Ga4SeS3 (Cm)

The starting structure is that of GaS (R-3m), with 1/4 of the S replaced by Se in one ordered arrangement.

VASP relaxed the cell in r2SCAN+D3(BJ), with PBE PAW potentials (S, Ga_d, Se), a 450 eV cutoff, Gaussian smearing of 0.02 eV. That geometry also served for the hybrid PBE0@PBE (GPAW). A copy was also relaxed with PBE+D3(BJ) (GPAW).

Computing times, on virtual CPUs of a shared server
Method | k-points | One run
r2SCAN+D3(BJ) (VASP) | 7×4×7 | not given
r2SCAN+D3(BJ) (GPAW) | 7×4×7 | 3.2 min on 8 CPUs
PBE+D3(BJ) (GPAW) | 7×4×7 | 2.5 min on 2 CPUs
r2SCAN+rVV10 (VASP) | 7×4×7 | not given
PBE0@PBE (GPAW) | 4×2×4 | 2.5 min on 2 CPUs
One run is the wall time to compute the 8-atom cell from scratch, at fixed geometry with those k-points, plus any analysis of its bands, orbitals and charges, which differs between methods.

The formation energy's elemental references include the S8 molecule.

Band gap (eV): r2SCAN+D3(BJ) gives 1.85, PBE0@PBE gives 2.91, PBE+D3(BJ) gives 1.23
Formation energy (eV/atom): r2SCAN+D3(BJ) gives −0.777, PBE+D3(BJ) gives −0.682
Volume per atom (Å³): r2SCAN+D3(BJ) gives 22.28, PBE+D3(BJ) gives 22.53
Bulk modulus (GPa): PBE+D3(BJ) gives 34

In r2SCAN+D3(BJ) the gap is direct; the conduction edge is mainly Ga s and S s.

At 0 K, PBE+D3(BJ) finds no imaginary vibration at the zone centre.

The crystal is monoclinic (Cm). Its primitive cell in JSON:
{"lattice_angstrom": [[0.0, 3.6313, 0.0], [-0.8075, 0.0, 6.2309], [7.8792, -1.8156, -0.0253]], "species": ["S", "S", "S", "Ga", "Ga", "Ga", "Ga", "Se"], "fractional": [[0.3537, 0.1184, 0.7075], [0.1437, 0.3808, 0.2874], [0.8542, 0.618, 0.7084], [0.4211, 0.4734, 0.8423], [0.0762, 0.0292, 0.1525], [0.9209, 0.974, 0.8417], [0.5766, 0.5217, 0.1532], [0.6535, 0.8846, 0.3071]]}